Relaxed structures: AlP

Biaxial strain was applied to AlP in the (110) plane. Positive strain is tensile. The atoms and the rest of the lattice relaxed, so that the only stress is the imposed one.

AlP (F-43m), -2.4% biaxial strain in the (110) plane, relaxed in PBE (GPAW):
{"group": "Imm2", "cell": {"a": 3.804, "b": 3.961, "c": 5.379}, "sites": [["Al", "2a", 0, 0, 0.0033], ["P", "2b", 0, 0.5, 0.2467]]}

AlP (F-43m), -1.2% biaxial strain in the (110) plane, relaxed in PBE (GPAW):
{"group": "Imm2", "cell": {"a": 3.85, "b": 3.927, "c": 5.445}, "sites": [["Al", "2a", 0, 0, 0.9985], ["P", "2b", 0, 0.5, 0.7515]]}

AlP (F-43m), +1.2% biaxial strain in the (110) plane, relaxed in PBE (GPAW):
{"group": "Imm2", "cell": {"a": 3.87, "b": 3.944, "c": 5.578}, "sites": [["Al", "2a", 0, 0, 0.0013], ["P", "2b", 0, 0.5, 0.2487]]}

AlP (F-43m), +2.4% biaxial strain in the (110) plane, relaxed in PBE (GPAW):
{"group": "Imm2", "cell": {"a": 3.846, "b": 3.991, "c": 5.644}, "sites": [["Al", "2a", 0, 0, 0.9977], ["P", "2b", 0, 0.5, 0.7523]]}

AlP (F-43m), +2.4% biaxial strain in the (110) plane, other dimensions held, relaxed in PBE (GPAW):
{"group": "Imm2", "cell": {"a": 3.897, "b": 3.991, "c": 5.644}, "sites": [["Al", "2a", 0, 0, 0.9986], ["P", "2b", 0, 0.5, 0.7514]]}
